Relaxed structures: Ge2S3H2

Hydrostatic pressure was applied to Ge2S3H2. The atoms and the lattice relaxed at each pressure.

Ge2S3H2 (R-3), at 1.5 GPa, relaxed in HSE06+D3 (VASP):
{"group": "R-3", "cell": {"a": 9.431, "c": 21.028}, "sites": [["Ge", "6c", 0, 0, 0.3485], ["Ge", "18f", 0.0318, 0.5742, 0.7819], ["H", "6c", 0, 0, 0.2766], ["H", "18f", 0.0198, 0.151, 0.9116], ["S", "18f", 0.0564, 0.252, 0.2012], ["S", "18f", 0.0604, 0.8082, 0.6286]]}

Ge2S3H2 (R-3), at 1.5 GPa, relaxed in rev-vdW-DF2 (Quantum ESPRESSO):
{"group": "R-3", "cell": {"a": 9.363, "c": 20.838}, "sites": [["Ge", "6c", 0, 0, 0.3474], ["Ge", "18f", 0.0371, 0.5792, 0.7809], ["H", "6c", 0, 0, 0.2744], ["H", "18f", 0.0268, 0.1511, 0.9142], ["S", "18f", 0.0524, 0.2427, 0.2025], ["S", "18f", 0.057, 0.8008, 0.63]]}

Ge2S3H2 (R-3), at 1.5 GPa, relaxed in r2SCAN+D3(BJ) (VASP):
{"group": "R-3", "cell": {"a": 9.352, "c": 20.739}, "sites": [["Ge", "6c", 0, 0, 0.3472], ["Ge", "18f", 0.0355, 0.5771, 0.781], ["H", "6c", 0, 0, 0.2746], ["H", "18f", 0.0236, 0.1506, 0.9135], ["S", "18f", 0.0528, 0.2467, 0.2016], ["S", "18f", 0.0584, 0.8043, 0.6298]]}

Ge2S3H2 (R-3), at 3 GPa, relaxed in HSE06+D3 (VASP):
{"group": "R-3", "cell": {"a": 9.235, "c": 20.58}, "sites": [["Ge", "6c", 0, 0, 0.3471], ["Ge", "18f", 0.0378, 0.578, 0.7808], ["H", "6c", 0, 0, 0.274], ["H", "18f", 0.0254, 0.1485, 0.9144], ["S", "18f", 0.0521, 0.2451, 0.2021], ["S", "18f", 0.0564, 0.8013, 0.6297]]}

Ge2S3H2 (R-3), at 3 GPa, relaxed in rev-vdW-DF2 (Quantum ESPRESSO):
{"group": "R-3", "cell": {"a": 9.188, "c": 20.508}, "sites": [["Ge", "6c", 0, 0, 0.3469], ["Ge", "18f", 0.042, 0.5821, 0.7801], ["H", "6c", 0, 0, 0.273], ["H", "18f", 0.0315, 0.1494, 0.9168], ["S", "18f", 0.0493, 0.2374, 0.2032], ["S", "18f", 0.0531, 0.7941, 0.6306]]}

Ge2S3H2 (R-3), at 3 GPa, relaxed in r2SCAN+D3(BJ) (VASP):
{"group": "R-3", "cell": {"a": 9.182, "c": 20.448}, "sites": [["Ge", "6c", 0, 0, 0.3466], ["Ge", "18f", 0.0402, 0.58, 0.7803], ["H", "6c", 0, 0, 0.2733], ["H", "18f", 0.0282, 0.1489, 0.9157], ["S", "18f", 0.0501, 0.2416, 0.2023], ["S", "18f", 0.0551, 0.7983, 0.6303]]}

Ge2S3H2 (R-3), at 4.5 GPa, relaxed in HSE06+D3 (VASP):
{"group": "R-3", "cell": {"a": 9.084, "c": 20.292}, "sites": [["Ge", "6c", 0, 0, 0.3467], ["Ge", "18f", 0.0422, 0.5811, 0.7802], ["H", "6c", 0, 0, 0.2729], ["H", "18f", 0.0301, 0.1477, 0.9166], ["S", "18f", 0.0494, 0.24, 0.2026], ["S", "18f", 0.0534, 0.7958, 0.6301]]}

Ge2S3H2 (R-3), at 4.5 GPa, relaxed in rev-vdW-DF2 (Quantum ESPRESSO):
{"group": "R-3", "cell": {"a": 9.05, "c": 20.262}, "sites": [["Ge", "6c", 0, 0, 0.3473], ["Ge", "18f", 0.0463, 0.585, 0.7796], ["H", "6c", 0, 0, 0.2728], ["H", "18f", 0.0361, 0.1491, 0.9188], ["S", "18f", 0.0471, 0.2329, 0.2037], ["S", "18f", 0.0503, 0.789, 0.6307]]}

Ge2S3H2 (R-3), at 4.5 GPa, relaxed in r2SCAN+D3(BJ) (VASP):
{"group": "R-3", "cell": {"a": 9.054, "c": 20.211}, "sites": [["Ge", "6c", 0, 0, 0.3462], ["Ge", "18f", 0.0434, 0.5814, 0.7797], ["H", "6c", 0, 0, 0.2722], ["H", "18f", 0.0313, 0.1477, 0.9175], ["S", "18f", 0.0478, 0.2382, 0.2027], ["S", "18f", 0.0518, 0.7932, 0.6308]]}

Ge2S3H2 (R-3), at 6 GPa, relaxed in HSE06+D3 (VASP):
{"group": "R-3", "cell": {"a": 8.97, "c": 20.059}, "sites": [["Ge", "6c", 0, 0, 0.3465], ["Ge", "18f", 0.0455, 0.5834, 0.7795], ["H", "6c", 0, 0, 0.2721], ["H", "18f", 0.0338, 0.1474, 0.9185], ["S", "18f", 0.0474, 0.2362, 0.203], ["S", "18f", 0.0506, 0.7914, 0.6303]]}

Ge2S3H2 (R-3), at 6 GPa, relaxed in rev-vdW-DF2 (Quantum ESPRESSO):
{"group": "R-3", "cell": {"a": 8.945, "c": 20.055}, "sites": [["Ge", "6c", 0, 0, 0.3474], ["Ge", "18f", 0.049, 0.5866, 0.7791], ["H", "6c", 0, 0, 0.2723], ["H", "18f", 0.0391, 0.1489, 0.9206], ["S", "18f", 0.0455, 0.23, 0.2041], ["S", "18f", 0.0474, 0.7846, 0.6309]]}

Ge2S3H2 (R-3), at 6 GPa, relaxed in r2SCAN+D3(BJ) (VASP):
{"group": "R-3", "cell": {"a": 8.95, "c": 20.012}, "sites": [["Ge", "6c", 0, 0, 0.3463], ["Ge", "18f", 0.0464, 0.5836, 0.7792], ["H", "6c", 0, 0, 0.2719], ["H", "18f", 0.0347, 0.1476, 0.9193], ["S", "18f", 0.0462, 0.2349, 0.2031], ["S", "18f", 0.0494, 0.7892, 0.6309]]}
